Relaxed structures: TaSe2

Biaxial strain was applied to TaSe2 in the (0001) plane. Positive strain is tensile. The atoms and the rest of the lattice relaxed, so that the only stress is the imposed one.

TaSe2 (R-3m), -1.6% biaxial strain in the (0001) plane, relaxed in r2SCAN+D3(BJ) (VASP):
{"group": "R-3m", "cell": {"a": 3.426, "c": 19.348}, "sites": [["Se", "6c", 0, 0, 0.2475], ["Ta", "3a", 0, 0, 0]]}

TaSe2 (R-3m), -1.6% biaxial strain in the (0001) plane, relaxed in rev-vdW-DF2 (Quantum ESPRESSO):
{"group": "R-3m", "cell": {"a": 3.406, "c": 19.492}, "sites": [["Se", "6c", 0, 0, 0.2465], ["Ta", "3a", 0, 0, 0]]}

TaSe2 (R-3m), -0.8% biaxial strain in the (0001) plane, relaxed in r2SCAN+D3(BJ) (VASP):
{"group": "R-3m", "cell": {"a": 3.454, "c": 19.283}, "sites": [["Se", "6c", 0, 0, 0.2479], ["Ta", "3a", 0, 0, 0]]}

TaSe2 (R-3m), -0.8% biaxial strain in the (0001) plane, relaxed in rev-vdW-DF2 (Quantum ESPRESSO):
{"group": "R-3m", "cell": {"a": 3.434, "c": 19.42}, "sites": [["Se", "6c", 0, 0, 0.2468], ["Ta", "3a", 0, 0, 0]]}

TaSe2 (R-3m), +0.8% biaxial strain in the (0001) plane, relaxed in r2SCAN+D3(BJ) (VASP):
{"group": "R-3m", "cell": {"a": 3.51, "c": 19.156}, "sites": [["Se", "6c", 0, 0, 0.2486], ["Ta", "3a", 0, 0, 0]]}

TaSe2 (R-3m), +0.8% biaxial strain in the (0001) plane, relaxed in rev-vdW-DF2 (Quantum ESPRESSO):
{"group": "R-3m", "cell": {"a": 3.489, "c": 19.277}, "sites": [["Se", "6c", 0, 0, 0.2475], ["Ta", "3a", 0, 0, 0]]}

TaSe2 (R-3m), +1.6% biaxial strain in the (0001) plane, relaxed in r2SCAN+D3(BJ) (VASP):
{"group": "R-3m", "cell": {"a": 3.537, "c": 19.091}, "sites": [["Se", "6c", 0, 0, 0.2489], ["Ta", "3a", 0, 0, 0]]}

TaSe2 (R-3m), +1.6% biaxial strain in the (0001) plane, relaxed in rev-vdW-DF2 (Quantum ESPRESSO):
{"group": "R-3m", "cell": {"a": 3.517, "c": 19.206}, "sites": [["Se", "6c", 0, 0, 0.2478], ["Ta", "3a", 0, 0, 0]]}

TaSe2 (R-3m), +1.6% biaxial strain in the (0001) plane, other dimensions held, relaxed in r2SCAN+D3(BJ) (VASP):
{"group": "R-3m", "cell": {"a": 3.537, "c": 19.219}, "sites": [["Se", "6c", 0, 0, 0.2494], ["Ta", "3a", 0, 0, 0]]}

TaSe2 (R-3m), +1.6% biaxial strain in the (0001) plane, other dimensions held, relaxed in rev-vdW-DF2 (Quantum ESPRESSO):
{"group": "R-3m", "cell": {"a": 3.517, "c": 19.345}, "sites": [["Se", "6c", 0, 0, 0.2484], ["Ta", "3a", 0, 0, 0]]}
